Relaxed structures: CoNiI4

Biaxial strain was applied to CoNiI4 in the (100) plane. Positive strain is tensile. Indices refer to the conventional cell of the ordered crystal (C2/m). On the hexagonal axes of the simpler crystal in which Co and Ni aren't told apart, (100) is of the type {0001}. The atoms and the rest of the lattice relaxed, so that the only stress is the imposed one.

CoNiI4 (C2/m), +1% biaxial strain in the (100) plane, spin-polarized, relaxed in rev-vdW-DF2 (VASP):
{"group": "C2/m", "cell": {"a": 12.937, "b": 3.916, "c": 6.762, "beta": 100.33}, "sites": [["Co", "2a", 0, 0, 0], ["I", "4i", 0.1154, 0.5, 0.8769], ["I", "4i", 0.1159, 0, 0.3649], ["Ni", "2d", 0, 0.5, 0.5]]}

CoNiI4 (C2/m), +2% biaxial strain in the (100) plane, spin-polarized, relaxed in rev-vdW-DF2 (VASP):
{"group": "C2/m", "cell": {"a": 12.876, "b": 3.954, "c": 6.829, "beta": 100.6}, "sites": [["Co", "2a", 0, 0, 0], ["I", "4i", 0.1153, 0.5, 0.877], ["I", "4i", 0.1154, 0, 0.3644], ["Ni", "2d", 0, 0.5, 0.5]]}

CoNiI4 (C2/m), +3% biaxial strain in the (100) plane, spin-polarized, relaxed in rev-vdW-DF2 (VASP):
{"group": "C2/m", "cell": {"a": 12.813, "b": 3.993, "c": 6.896, "beta": 100.9}, "sites": [["Co", "2a", 0, 0, 0], ["I", "4i", 0.115, 0, 0.3639], ["I", "4i", 0.1154, 0.5, 0.8772], ["Ni", "2d", 0, 0.5, 0.5]]}

CoNiI4 (C2/m), +3% biaxial strain in the (100) plane, other dimensions held, spin-polarized, relaxed in rev-vdW-DF2 (VASP):
{"group": "C2/m", "cell": {"a": 13.011, "b": 3.993, "c": 6.895, "beta": 100.38}, "sites": [["Co", "2a", 0, 0, 0], ["I", "4i", 0.1133, 0, 0.3621], ["I", "4i", 0.1138, 0.5, 0.8754], ["Ni", "2d", 0, 0.5, 0.5]]}
